Relaxed structures: MoS2

Hydrostatic pressure was applied to MoS2. The atoms and the lattice relaxed at each pressure.

MoS2 (R3m), at 0.5 GPa, relaxed in PBE+D3(BJ) (VASP):
{"group": "R3m", "cell": {"a": 3.148, "c": 17.827}, "sites": [["Mo", "3a", 0, 0, 0.0003], ["S", "3a", 0, 0, 0.5792], ["S", "3a", 0, 0, 0.7545]]}

MoS2 (R3m), at 1 GPa, relaxed in PBE+D3(BJ) (VASP):
{"group": "R3m", "cell": {"a": 3.144, "c": 17.713}, "sites": [["Mo", "3a", 0, 0, 0.0003], ["S", "3a", 0, 0, 0.5786], ["S", "3a", 0, 0, 0.7551]]}

MoS2 (R3m), at 2 GPa, relaxed in PBE+D3(BJ) (VASP):
{"group": "R3m", "cell": {"a": 3.136, "c": 17.515}, "sites": [["Mo", "3a", 0, 0, 0.9997], ["S", "3a", 0, 0, 0.2439], ["S", "3a", 0, 0, 0.4224]]}
